Orthorhombic MnFe3Pt2Pd2 from first principles

This crystal was derived from MnFe3Pt2Ni2 (Pmmm; itself made from Fe3Pt by substitution) by replacing Ni by Pd.

We optimised the atoms and lattice with plane-wave PBEsol in Quantum ESPRESSO, keeping the symmetry. For comparison we relaxed it with the machine-learned potential PET-OMat-S and r2SCAN+rVV10 (our DFT code).

Computing times, on virtual CPUs of a shared Intel Xeon (Granite Rapids) server
Method | k-points | Work | Runs | Total CPU time
r2SCAN+rVV10 (our DFT code) | 10×10×5 | 3 cells of 8 atoms, relaxed | 15 | 3.1 h
PET-OMat-S | n/a | 3 cells of 8 atoms, relaxed, with phonons and elastic constants | 118 | 0.7 min
This crystal was computed as one of a series. A total includes any relaxation, mostly from another method's geometry, and further runs for band edges, spin states, other properties or references, whose cells and meshes can differ.

The density of states is a broadened average over interpolated bands, and can be 20% or more from the value at the Fermi level itself. The formation energy's elemental references include antiferromagnetic fcc Mn. The spins were started parallel, and another order may lie lower.

Property | PBEsol | PET-OMat-S | r2SCAN+rVV10
Formation energy (eV/atom) | n/a | −0.127 | n/a
Spin moment per atom (μB) | 1.69 | n/a | 1.86
Volume per atom (Å³) | 13.52 | 14.06 | 13.99
Bulk modulus (GPa) | n/a | 120 | n/a
Density of states at E_F (states/eV per atom) | 1.09 | n/a | 0.61

It has no band gap in PBEsol.

At 0 K, PET-OMat-S finds no imaginary vibration in a supercell of 32 atoms.

The crystal is orthorhombic (Pmmm). Its primitive cell in extended XYZ format, in Å:
8
Lattice="0 -3.6559 0 3.872 0 0 0 0 7.6418" pbc="T T T"
Mn 0 -1.828 3.821
Fe 1.936 -1.828 5.69
Fe 1.936 -1.828 1.951
Fe 1.936 0 3.821
Pd 0 -1.828 0
Pd 1.936 0 0
Pt 0 0 5.644
Pt 0 0 1.998